Relaxed structures: NbAu2

In NbAu2, one Au atom in 18 was replaced by Mn or Sn. All runs used one cell of 27 atoms, in which the atoms and the lattice relaxed.

NbAu2 (P6/mmm), relaxed in HISS:
{"group": "P6/mmm", "cell": {"a": 4.652, "c": 2.724}, "sites": [["Au", "2d", "1/3", "2/3", 0.5], ["Nb", "1a", 0, 0, 0]]}

Mn substituting for Au in NbAu2 (P6/mmm), 1 in 18, spin-polarized, relaxed in r2SCAN:
{"group": "P-62m", "cell": {"a": 8.06, "c": 8.228}, "sites": [["Au", "2c", "1/3", "2/3", 0], ["Au", "2e", 0, 0, 0.3257], ["Au", "3f", 0, 0.325, 0], ["Au", "4h", "1/3", "2/3", 0.3334], ["Au", "6i", 0, 0.3327, 0.3332], ["Mn", "1a", 0, 0, 0], ["Nb", "3g", 0, 0.6665, 0.5], ["Nb", "6i", 0, 0.6651, 0.1669]]}

Mn substituting for Au in NbAu2 (P6/mmm), 1 in 18, spin-polarized, relaxed in PBEsol:
{"group": "P-62m", "cell": {"a": 7.982, "c": 8.17}, "sites": [["Au", "2c", "1/3", "2/3", 0], ["Au", "2e", 0, 0, 0.3261], ["Au", "3f", 0, 0.3255, 0], ["Au", "4h", "1/3", "2/3", 0.3334], ["Au", "6i", 0, 0.3333, 0.3334], ["Mn", "1a", 0, 0, 0], ["Nb", "3g", 0, 0.6679, 0.5], ["Nb", "6i", 0, 0.6682, 0.1645]]}

Mn substituting for Au in NbAu2 (P6/mmm), 1 in 18, spin-polarized, relaxed in r2SCAN+rVV10:
{"group": "P-62m", "cell": {"a": 8.025, "c": 8.197}, "sites": [["Au", "2c", "1/3", "2/3", 0], ["Au", "2e", 0, 0, 0.3259], ["Au", "3f", 0, 0.3251, 0], ["Au", "4h", "1/3", "2/3", 0.3335], ["Au", "6i", 0, 0.3328, 0.3332], ["Mn", "1a", 0, 0, 0], ["Nb", "3g", 0, 0.6667, 0.5], ["Nb", "6i", 0, 0.6653, 0.1667]]}

Mn substituting for Au in NbAu2 (P6/mmm), 1 in 18, spin-polarized, relaxed in HSE06:
{"group": "P-62m", "cell": {"a": 8.062, "c": 8.188}, "sites": [["Au", "2c", "1/3", "2/3", 0], ["Au", "2e", 0, 0, 0.3269], ["Au", "3f", 0, 0.3256, 0], ["Au", "4h", "1/3", "2/3", 0.3336], ["Au", "6i", 0, 0.3324, 0.333], ["Mn", "1a", 0, 0, 0], ["Nb", "3g", 0, 0.6659, 0.5], ["Nb", "6i", 0, 0.663, 0.1679]]}

Mn substituting for Au in NbAu2 (P6/mmm), 1 in 18, spin-polarized, relaxed in HISS:
{"group": "P-62m", "cell": {"a": 8.056, "c": 8.162}, "sites": [["Au", "2c", "1/3", "2/3", 0], ["Au", "2e", 0, 0, 0.3272], ["Au", "3f", 0, 0.3259, 0], ["Au", "4h", "1/3", "2/3", 0.3336], ["Au", "6i", 0, 0.3322, 0.333], ["Mn", "1a", 0, 0, 0], ["Nb", "3g", 0, 0.666, 0.5], ["Nb", "6i", 0, 0.6622, 0.1679]]}

Sn substituting for Au in NbAu2 (P6/mmm), 1 in 18, relaxed in r2SCAN:
{"group": "P-62m", "cell": {"a": 8.079, "c": 8.32}, "sites": [["Au", "2c", "1/3", "2/3", 0], ["Au", "2e", 0, 0, 0.332], ["Au", "3f", 0, 0.3336, 0], ["Au", "4h", "1/3", "2/3", 0.3335], ["Au", "6i", 0, 0.3331, 0.3335], ["Nb", "3g", 0, 0.6664, 0.5], ["Nb", "6i", 0, 0.6612, 0.1721], ["Sn", "1a", 0, 0, 0]]}

Sn substituting for Au in NbAu2 (P6/mmm), 1 in 18, relaxed in PBEsol:
{"group": "P-62m", "cell": {"a": 8.015, "c": 8.263}, "sites": [["Au", "2c", "1/3", "2/3", 0], ["Au", "2e", 0, 0, 0.3326], ["Au", "3f", 0, 0.3337, 0], ["Au", "4h", "1/3", "2/3", 0.3336], ["Au", "6i", 0, 0.333, 0.3334], ["Nb", "3g", 0, 0.6664, 0.5], ["Nb", "6i", 0, 0.661, 0.1717], ["Sn", "1a", 0, 0, 0]]}

Sn substituting for Au in NbAu2 (P6/mmm), 1 in 18, relaxed in r2SCAN+rVV10:
{"group": "P-62m", "cell": {"a": 8.047, "c": 8.284}, "sites": [["Au", "2c", "1/3", "2/3", 0], ["Au", "2e", 0, 0, 0.3321], ["Au", "3f", 0, 0.3336, 0], ["Au", "4h", "1/3", "2/3", 0.3335], ["Au", "6i", 0, 0.3331, 0.3335], ["Nb", "3g", 0, 0.6664, 0.5], ["Nb", "6i", 0, 0.6613, 0.1719], ["Sn", "1a", 0, 0, 0]]}

Sn substituting for Au in NbAu2 (P6/mmm), 1 in 18, relaxed in HSE06:
{"group": "P-62m", "cell": {"a": 8.077, "c": 8.261}, "sites": [["Au", "2c", "1/3", "2/3", 0], ["Au", "2e", 0, 0, 0.3319], ["Au", "3f", 0, 0.3333, 0], ["Au", "4h", "1/3", "2/3", 0.3334], ["Au", "6i", 0, 0.3331, 0.3334], ["Nb", "3g", 0, 0.6658, 0.5], ["Nb", "6i", 0, 0.6618, 0.1723], ["Sn", "1a", 0, 0, 0]]}

Sn substituting for Au in NbAu2 (P6/mmm), 1 in 18, relaxed in HISS:
{"group": "P-62m", "cell": {"a": 8.067, "c": 8.235}, "sites": [["Au", "2c", "1/3", "2/3", 0], ["Au", "2e", 0, 0, 0.3316], ["Au", "3f", 0, 0.3327, 0], ["Au", "4h", "1/3", "2/3", 0.3334], ["Au", "6i", 0, 0.3332, 0.3334], ["Nb", "3g", 0, 0.6656, 0.5], ["Nb", "6i", 0, 0.6616, 0.1719], ["Sn", "1a", 0, 0, 0]]}
